Relaxed structures: Ta3NbN4

The Ta and Nb atoms of Ta3NbN4 were arranged in different patterns on the sites that they share. All patterns used one cell of 16 atoms with 8 of these sites, and the atoms and the lattice relaxed.

Ta3NbN4 (Cm), relaxed in r2SCAN (VASP):
{"group": "Cm", "cell": {"a": 5.914, "b": 11.25, "c": 2.957, "beta": 119.99}, "sites": [["N", "4b", 0.1219, 0.1257, 0.997], ["N", "4b", 0.1281, 0.3751, 0.003], ["Nb", "2a", 0.2905, 0, 0.6656], ["Ta", "2a", 0.2932, 0.5, 0.6683], ["Ta", "4b", 0.4582, 0.2493, 0.333]]}

Ta3NbN4 (Cm), relaxed in PBEsol (VASP):
{"group": "Cm", "cell": {"a": 5.896, "b": 11.099, "c": 2.95, "beta": 119.97}, "sites": [["N", "4b", 0.1224, 0.3751, 0.9974], ["N", "4b", 0.1276, 0.1256, 0.0025], ["Nb", "2a", 0.4595, 0.5, 0.3348], ["Ta", "2a", 0.4572, 0, 0.3325], ["Ta", "4b", 0.2917, 0.2507, 0.6663]]}

Ta3NbN4 (C2/m), relaxed in PBEsol (VASP):
{"group": "C2/m", "cell": {"a": 10.222, "b": 5.897, "c": 7.544, "beta": 132.64}, "sites": [["N", "2a", 0, 0, 0], ["N", "2b", 0, 0.5, 0], ["N", "4e", 0.25, 0.25, 0], ["N", "4h", 0, 0.2539, 0.5], ["N", "4i", 0.2495, 0.5, 0.5015], ["Nb", "4i", 0.2076, 0, 0.7485], ["Ta", "4i", 0.2085, 0.5, 0.7515], ["Ta", "8j", 0.0412, 0.2509, 0.25]]}

Ta3NbN4 (C2/c), relaxed in PBEsol (VASP):
{"group": "C2/c", "cell": {"a": 5.898, "b": 10.22, "c": 6.285, "beta": 117.98}, "sites": [["N", "8f", 0.1231, 0.1234, 0.5002], ["N", "8f", 0.1263, 0.3753, 0.9986], ["Nb", "4e", 0, 0.2916, 0.25], ["Ta", "4e", 0, 0.2079, 0.75], ["Ta", "8f", 0.2498, 0.0415, 0.2515]]}

Ta3NbN4 (Pmm2), relaxed in r2SCAN (VASP):
{"group": "Pmm2", "cell": {"a": 2.957, "b": 5.626, "c": 5.121}, "sites": [["N", "2g", 0, 0.2498, 0.9963], ["N", "2h", 0.5, 0.2514, 0.5011], ["Nb", "1a", 0, 0, 0.3334], ["Ta", "1b", 0, 0.5, 0.665], ["Ta", "1c", 0.5, 0, 0.831], ["Ta", "1d", 0.5, 0.5, 0.1654]]}

Ta3NbN4 (Pmm2), relaxed in PBEsol (VASP):
{"group": "Pmm2", "cell": {"a": 2.949, "b": 5.55, "c": 5.11}, "sites": [["N", "2g", 0, 0.2499, 0.9969], ["N", "2h", 0.5, 0.2511, 0.5005], ["Nb", "1a", 0, 0, 0.333], ["Ta", "1b", 0, 0.5, 0.6652], ["Ta", "1c", 0.5, 0, 0.8309], ["Ta", "1d", 0.5, 0.5, 0.1658]]}
